Fe2OS (R3m)

Fe2OS was derived from Co2OS (R-3m; itself made from MnO by substitution) by replacing Co by Fe.

We optimised the atoms and lattice with plane-wave PBE in VASP, keeping the symmetry. We then ran SCAN (VASP) on the result. For comparison we relaxed it with the machine-learned potential PET-OMat-S.

Computing times, on virtual CPUs of a shared server
Method | k-points | One run
PBE (VASP) | 13×13×13 | 5.3 min on 1 CPU
SCAN (VASP) | 13×13×13 | 5.5 min on 8 CPUs
PET-OMat-S | n/a | under 1 s on 1 CPU
One run is the wall time to compute the 4-atom cell from scratch, at fixed geometry with those k-points, plus any analysis of its bands, orbitals and charges, which differs between methods.

To within 0.02 Å, the relaxed crystal has the higher symmetry R-3m. A machine-learned potential finds that this structure, once disturbed, distorts and gains at least 24 meV per atom. In a test of crystals so near a higher symmetry, about one in twenty had stopped over 1 meV per atom short of its minimum. The density of states is a broadened average over interpolated bands, and can be 20% or more from the value at the Fermi level itself. The orbitals' densities at the program's own Fermi level add up to more than the PBE density of states. Two such values in three are over 10% too low, and some by half. The formation energy's elemental references include the S8 molecule. The Fermi velocity is from interpolated bands, which at times puts it 10 to 20% too low. Bulk Fe2OS was computed with one antiparallel order, which can lower its symmetry. At its relaxed geometry under PBE, the parallel order ends about 240 meV per magnetic atom higher, and no other order was tried.

The crystal is trigonal (R3m). Its primitive cell in extended XYZ format, in Å:
4
Lattice="1.522 2.6361 0 -1.522 2.6361 0 0 -1.7574 5.848" pbc="T T T"
O 0 1.757 2.925
S 0 0 0.001
Fe 0 0 4.22
Fe 0 3.515 1.627

Property | PBE | PET-OMat-S | SCAN
Formation energy (eV/atom) | −0.467 | n/a | n/a
Volume per atom (Å³) | 11.73 | 13.86 | n/a
Density of states at E_F (states/eV per atom) | 0.54 | n/a | 0.46
Mean Fermi velocity (10⁵ m/s) | 1.4 | n/a | 1.5

It has no band gap in PBE, and the states at the Fermi level are mainly Fe d.

At 0 K, PET-OMat-S finds it unstable, with imaginary vibration at the zone centre (down to 165i cm⁻¹).